Relaxed structures: Pt3In

In Pt3In, one In atom in 8 was replaced by Ga, Ag or Cd. All runs used one cell of 32 atoms, in which the atoms and the lattice relaxed.

Ga substituting for In in Pt3In (Pm-3m), 1 in 8, relaxed in PBEsol (Quantum ESPRESSO):
{"group": "Pm-3m", "cell": {"a": 7.952}, "sites": [["Ga", "1a", 0, 0, 0], ["In", "1b", 0.5, 0.5, 0.5], ["In", "3c", 0, 0.5, 0.5], ["In", "3d", 0, 0, 0.5], ["Pt", "12i", 0, 0.2466, 0.2466], ["Pt", "12j", 0.2491, 0.2491, 0.5]]}

Ag substituting for In in Pt3In (Pm-3m), 1 in 8, relaxed in PBEsol (Quantum ESPRESSO):
{"group": "Pm-3m", "cell": {"a": 7.965}, "sites": [["Ag", "1a", 0, 0, 0], ["In", "1b", 0.5, 0.5, 0.5], ["In", "3c", 0, 0.5, 0.5], ["In", "3d", 0, 0, 0.5], ["Pt", "12i", 0, 0.2498, 0.2498], ["Pt", "12j", 0.2499, 0.2499, 0.5]]}

Cd substituting for In in Pt3In (Pm-3m), 1 in 8, relaxed in PBEsol (Quantum ESPRESSO):
{"group": "Pm-3m", "cell": {"a": 7.974}, "sites": [["Cd", "1a", 0, 0, 0], ["In", "1b", 0.5, 0.5, 0.5], ["In", "3c", 0, 0.5, 0.5], ["In", "3d", 0, 0, 0.5], ["Pt", "12i", 0, 0.2505, 0.2505], ["Pt", "12j", 0.25, 0.25, 0.5]]}
